Relaxed structures: TiTaMn

The outermost plane of Mn on both faces of a (110) film of TiTaMn was replaced by V, Fe or Hf. The film has 15 atoms in its cell. They relaxed, at the in-plane lattice that an earlier step gave it.

A (110) film of TiTaMn, about 11 Å thick, relaxed in PBEsol:
15
Lattice="5.2136 -0.0001 0 -1.7522 3.8989 0 0 0 21.549" pbc="T T F"
Ta 1.705 3.109 6.54
Ti -0.83 1.97 6.554
Mn 1.335 0.6 6.657
Ta 2.687 1.208 8.635
Mn 0.462 2.551 8.602
Ti 3.45 3.894 8.637
Mn 1.337 0.601 10.774
Ti -0.866 1.954 10.774
Ta 1.786 3.146 10.774
Ta 2.687 1.208 12.914
Mn 0.462 2.551 12.947
Ti 3.45 3.894 12.911
Mn 1.335 0.6 14.892
Ti -0.83 1.97 14.995
Ta 1.705 3.109 15.009

A (110) film of TiTaMn, about 11 Å thick, relaxed in r2SCAN:
15
Lattice="5.2136 -0.0001 0 -1.7522 3.8989 0 0 0 21.549" pbc="T T F"
Ti -0.825 1.972 6.493
Ta 1.705 3.109 6.485
Mn 1.336 0.6 6.59
Ta 2.677 1.203 8.603
Mn 0.461 2.551 8.575
Ti 3.457 3.897 8.608
Mn 1.336 0.6 10.774
Ti -0.865 1.954 10.774
Ta 1.781 3.144 10.774
Ta 2.677 1.203 12.946
Ti 3.457 3.897 12.94
Mn 0.461 2.551 12.974
Mn 1.336 0.6 14.959
Ti -0.825 1.972 15.056
Ta 1.705 3.109 15.064

A (110) film of TiTaMn, about 11 Å thick, with V for the outermost Mn, relaxed in PBEsol:
15
Lattice="5.2136 -0.0001 0 -1.7522 3.8989 0 0 0 21.4699" pbc="T T F"
V 1.357 0.61 6.449
Ti 4.32 1.941 6.485
Ta 1.778 3.142 6.497
Ta 2.68 1.204 8.605
Mn 0.454 2.547 8.565
Ti 3.454 3.896 8.609
Mn 1.327 0.596 10.735
Ti 4.335 1.948 10.735
Ta 1.768 3.138 10.735
Ta 2.68 1.204 12.865
Mn 0.454 2.547 12.905
Ti 3.454 3.896 12.861
V 1.357 0.61 15.021
Ti 4.32 1.941 14.985
Ta 1.778 3.142 14.973

A (110) film of TiTaMn, about 11 Å thick, with V for the outermost Mn, relaxed in r2SCAN:
15
Lattice="5.2136 -0.0001 0 -1.7522 3.8989 0 0 0 21.4699" pbc="T T F"
V 1.361 0.612 6.354
Ti 4.309 1.936 6.411
Ta 1.774 3.14 6.435
Mn 0.458 2.549 8.534
Ti 0.002 0.001 8.576
Ta 2.672 1.201 8.575
Mn 1.331 0.598 10.735
Ti -0.874 1.95 10.735
Ta 1.771 3.139 10.735
Ti 0.002 0.001 12.894
Ta 2.672 1.201 12.895
Mn 0.458 2.549 12.936
Ta 1.774 3.14 15.035
V 1.361 0.612 15.116
Ti 4.309 1.936 15.059

A (110) film of TiTaMn, about 11 Å thick, with Fe for the outermost Mn, relaxed in PBEsol:
15
Lattice="5.2136 -0.0001 0 -1.7522 3.8989 0 0 0 21.4699" pbc="T T F"
Ti -0.841 1.965 6.509
Ta 1.692 3.104 6.507
Fe 1.319 0.593 6.647
Mn 0.467 2.553 8.55
Ta 2.699 1.213 8.594
Ti 3.449 3.893 8.588
Mn 1.354 0.608 10.735
Ti -0.855 1.959 10.735
Ta 1.806 3.155 10.735
Ta 2.699 1.213 12.876
Mn 0.467 2.553 12.92
Ti 3.449 3.893 12.882
Fe 1.319 0.593 14.823
Ti -0.841 1.965 14.96
Ta 1.692 3.104 14.963

A (110) film of TiTaMn, about 11 Å thick, with Fe for the outermost Mn, relaxed in r2SCAN:
15
Lattice="5.2136 -0.0001 0 -1.7522 3.8989 0 0 0 21.4699" pbc="T T F"
Ti -0.835 1.968 6.445
Ta 1.692 3.104 6.448
Fe 1.321 0.594 6.589
Mn 0.468 2.553 8.519
Ta 2.69 1.209 8.563
Ti 3.454 3.895 8.557
Mn 1.351 0.607 10.735
Ti -0.854 1.959 10.735
Ta 1.799 3.152 10.735
Ta 2.69 1.209 12.906
Ti 3.454 3.895 12.913
Mn 0.468 2.553 12.951
Fe 1.321 0.594 14.881
Ti -0.835 1.968 15.025
Ta 1.692 3.104 15.022

A (110) film of TiTaMn, about 11 Å thick, with Hf for the outermost Mn, relaxed in PBEsol:
15
Lattice="5.2136 -0.0001 0 -1.7522 3.8989 0 0 0 21.4699" pbc="T T F"
Hf 1.301 0.585 5.925
Ta 1.943 3.216 6.512
Ti 4.219 1.896 6.576
Ti 0.002 0.001 8.637
Ta 2.648 1.19 8.609
Mn 0.464 2.552 8.559
Mn 1.322 0.594 10.735
Ti 4.337 1.949 10.735
Ta 1.778 3.142 10.735
Ti 0.002 0.001 12.832
Ta 2.648 1.19 12.86
Mn 0.464 2.552 12.911
Ti 4.219 1.896 14.894
Ta 1.943 3.216 14.958
Hf 1.301 0.585 15.545

A (110) film of TiTaMn, about 11 Å thick, with Hf for the outermost Mn, relaxed in r2SCAN:
15
Lattice="5.2136 -0.0001 0 -1.7522 3.8989 0 0 0 21.4699" pbc="T T F"
Hf 1.3 0.584 5.776
Ti 4.24 1.906 6.535
Ta 1.934 3.212 6.465
Mn 0.464 2.552 8.533
Ti 0.001 0.001 8.611
Ta 2.642 1.188 8.574
Mn 1.321 0.594 10.735
Ti 4.333 1.947 10.735
Ta 1.775 3.141 10.735
Ti 0.001 0.001 12.858
Ta 2.642 1.188 12.895
Mn 0.464 2.552 12.937
Ti 4.24 1.906 14.935
Ta 1.934 3.212 15.005
Hf 1.3 0.584 15.694
